Relaxed structures: Cd2SeTe

The crystal structure of Cd2SeTe was changed from P3m1 to P-4m2 or R3m. The composition was held, and the atoms and the lattice relaxed within each structure's symmetry.

Cd2SeTe (P3m1), relaxed in PBE+D3(BJ) (SIESTA):
{"group": "P3m1", "cell": {"a": 4.449, "c": 7.277}, "sites": [["Cd", "1a", 0, 0, 0.0171], ["Cd", "1b", "1/3", "2/3", 0.4838], ["Se", "1a", 0, 0, 0.3795], ["Te", "1b", "1/3", "2/3", 0.8712]]}

Cd2SeTe (R3m), relaxed in PBE+D3(BJ) (SIESTA):
{"group": "R3m", "cell": {"a": 4.45, "c": 21.807}, "sites": [["Cd", "3a", 0, 0, 0.5056], ["Cd", "3a", 0, 0, 0.9943], ["Se", "3a", 0, 0, 0.8736], ["Te", "3a", 0, 0, 0.3765]]}
